Relaxed structures: CdZn4SSe4

Films of CdZn4SSe4 with (100) faces were cut to different thicknesses. Each has the bulk's composition, and bare surfaces. Indices refer to the conventional cell of the ordered crystal (Imm2). The in-plane lattice was held at the bulk's, and all atoms relaxed.

CdZn4SSe4 (Imm2), relaxed in PBEsol (VASP):
{"group": "Imm2", "cell": {"a": 4.009, "b": 20.003, "c": 5.689}, "sites": [["Cd", "2a", 0, 0, 0.9839], ["S", "2b", 0, 0.5, 0.2158], ["Se", "4d", 0, 0.1049, 0.2594], ["Se", "4d", 0, 0.3017, 0.2576], ["Zn", "4d", 0, 0.2031, 0.0046], ["Zn", "4d", 0, 0.4009, 0.0036]]}

The (100) surface of CdZn4SSe4 (Imm2), 4.0 Å film, relaxed in PBEsol (VASP):
20
Lattice="5.6889 0 0 0 20.0029 0 0 0 15.0046" pbc="T T F"
Se 1.584 7.826 6.058
Se 1.584 12.177 6.058
Se 1.594 3.883 6.411
Se 1.594 16.12 6.411
S 1.818 0 6.651
Cd 2.665 10.001 6.926
Zn 2.601 5.935 7.115
Zn 2.601 14.068 7.115
Zn 2.646 1.972 7.407
Zn 2.646 18.03 7.407
Zn 5.491 8.029 7.597
Zn 5.491 11.974 7.597
Zn 5.446 4.067 7.889
Zn 5.446 15.936 7.889
Cd 5.509 0 8.079
S 4.662 10.001 8.354
Se 4.438 6.118 8.594
Se 4.438 13.884 8.594
Se 4.429 2.176 8.947
Se 4.429 17.827 8.947

The (100) surface of CdZn4SSe4 (Imm2), 6.0 Å film, relaxed in PBEsol (VASP):
30
Lattice="5.6889 0 0 0 20.0029 0 0 0 17.0093" pbc="T T F"
S 1.612 0 6.33
Se 1.396 7.875 6.346
Se 1.396 12.128 6.346
Se 1.397 3.933 6.362
Se 1.397 16.07 6.362
Zn 2.584 1.944 6.91
Zn 2.586 5.907 6.949
Cd 2.746 10.001 6.866
Zn 2.586 14.096 6.949
Zn 2.584 18.059 6.91
Cd 0.294 0 8.505
Se 4.378 2.08 8.505
Zn 0.205 4.027 8.505
Se 4.422 6.019 8.505
Zn 0.239 8.02 8.505
S 4.648 10.001 8.505
Zn 0.239 11.983 8.505
Se 4.422 13.983 8.505
Zn 0.205 15.975 8.505
Se 4.378 17.923 8.505
Zn 2.584 1.944 10.099
Zn 2.586 5.907 10.06
Cd 2.746 10.001 10.143
Zn 2.586 14.096 10.06
Zn 2.584 18.059 10.099
Se 1.397 3.933 10.647
Se 1.397 16.07 10.647
S 1.612 0 10.679
Se 1.396 7.875 10.663
Se 1.396 12.128 10.663

The (100) surface of CdZn4SSe4 (Imm2), 8.0 Å film, relaxed in PBEsol (VASP):
40
Lattice="5.6889 0 0 0 20.0029 0 0 0 19.0139" pbc="T T F"
Se 1.383 7.85 6.222
Se 1.383 12.153 6.222
S 1.669 0 6.383
Se 1.405 3.901 6.366
Se 1.405 16.102 6.366
Cd 2.622 10.001 6.905
Zn 2.515 5.908 7.009
Zn 2.515 14.094 7.009
Zn 2.576 1.948 7.072
Zn 2.576 18.055 7.072
Zn 0.102 8.019 8.264
Zn 0.102 11.984 8.264
Cd 0.235 0 8.429
Zn 0.117 4.034 8.408
Zn 0.117 15.968 8.408
Se 4.353 6.022 8.536
S 4.563 10.001 8.451
Se 4.353 13.981 8.536
Se 4.338 2.082 8.678
Se 4.338 17.921 8.678
Se 1.494 7.919 10.336
Se 1.494 12.084 10.336
Se 1.509 3.98 10.478
Se 1.509 16.023 10.478
S 1.719 0 10.563
Zn 2.962 5.967 10.605
Cd 3.08 10.001 10.584
Zn 2.962 14.036 10.605
Zn 2.946 1.982 10.75
Zn 2.946 18.021 10.75
Zn 5.42 8.054 11.941
Zn 5.42 11.949 11.941
Zn 5.359 4.093 12.005
Zn 5.359 15.91 12.005
Cd 5.466 0 12.109
Se 4.25 6.1 12.648
S 4.513 10.001 12.631
Se 4.25 13.903 12.648
Se 4.227 2.151 12.792
Se 4.227 17.852 12.792
